Relaxed structures: Fe2Pt2PdNi2

In Fe2Pt2PdNi2, every Pd atom was replaced by Mn, Co or Cu. Each began in the structure of Fe2Pt2PdNi2, and the atoms and the lattice relaxed within its symmetry.

Fe2Pt2CoNi2 (C2/m), held on the lattice of Fe2Pt2PdNi2, spin-polarized, relaxed in PBEsol (VASP):
{"group": "C2/m", "cell": {"a": 8.188, "b": 3.736, "c": 5.912, "beta": 98.91}, "sites": [["Co", "2a", 0, 0, 0], ["Fe", "4i", 0.142, 0, 0.4164], ["Ni", "4i", 0.2131, 0.5, 0.1412], ["Pt", "4i", 0.074, 0.5, 0.7217]]}
